MnCrS4 (P-6m2)

MnCrS4 was derived from CrS2 (P63/mmc) by making a 1 + 1 superlattice of Cr and Mn (0001) planes.

We optimised the atoms and lattice with plane-wave rev-vdW-DF2 in VASP, keeping the symmetry. We then ran the hybrid HSE06+D3(BJ) (VASP) and HLE17 (VASP) on the result. For comparison we relaxed it with r2SCAN+D3(BJ) (VASP).

Computing times, on virtual CPUs of a shared Intel Xeon server
Method | k-points | One run
rev-vdW-DF2 (VASP) | 14×14×3 | not given
HLE17 (VASP) | 14×14×3 | not given
r2SCAN+D3(BJ) (VASP) | 14×14×3 | not given
HSE06+D3(BJ) (VASP) | 8×8×2 | not given
PBEsol+DMFT (w2dynamics) | 12×12×4 | 13 min on 8 CPUs
One run is the wall time to compute the 6-atom cell from scratch, at fixed geometry with those k-points, plus any analysis of its bands, orbitals and charges, which differs between methods. DMFT's k-points and times are for primitive cells, which can have fewer atoms, and one run covers its bands and all the iterations of its loop.

The formation energy's elemental references include antiferromagnetic fcc Mn and the S8 molecule. HLE17 is the meta-GGA TPSS with its exchange raised by a quarter and its correlation halved, for band gaps. The density of states is a broadened average over interpolated bands, and can be 20% or more from the value at the Fermi level itself. The spins were started parallel, and another order may lie lower.

The crystal is hexagonal (P-6m2). Its primitive cell in fractional coordinates:
a, b, c = 3.049, 3.049, 12.016 Å; α, β, γ = 90°, 90°, 120°
S 0.3333 0.6667 0.1313
S 0.6667 0.3333 0.8717
S 0.6667 0.3333 0.6283
S 0.3333 0.6667 0.3687
Mn 0 0 0.25
Cr 0 0 0.75

Property | Method and value
Formation energy (eV/atom) | rev-vdW-DF2 gives −0.727
Spin moment per atom (μB) | rev-vdW-DF2 gives 0.17, HSE06+D3(BJ) gives 0.45, HLE17 gives 0.83, r2SCAN+D3(BJ) gives 0.41
Volume per atom (Å³) | rev-vdW-DF2 gives 16.13
Density of states within 0.4 eV of E_F (states/eV per atom) | rev-vdW-DF2 gives 0.34, HLE17 gives 0.41, r2SCAN+D3(BJ) gives 0.41

It has no band gap in rev-vdW-DF2, and the states at the Fermi level are mainly Mn d. Dynamical mean-field theory (PBEsol+DMFT in w2dynamics; U = 4.5 eV and J = 0.7 eV on Cr d; U = 6 eV and J = 0.76 eV on Mn d; a static U of 3 eV on S p) describes the paramagnet at 600 K. Such results depend on U and J, and some true Mott insulators stay metals. The paramagnet is a metal whose quasiparticles are damped, so its mass enhancement is rough. It has a mass enhancement of 2.9 and unscreened d moments of up to 1.3 μB.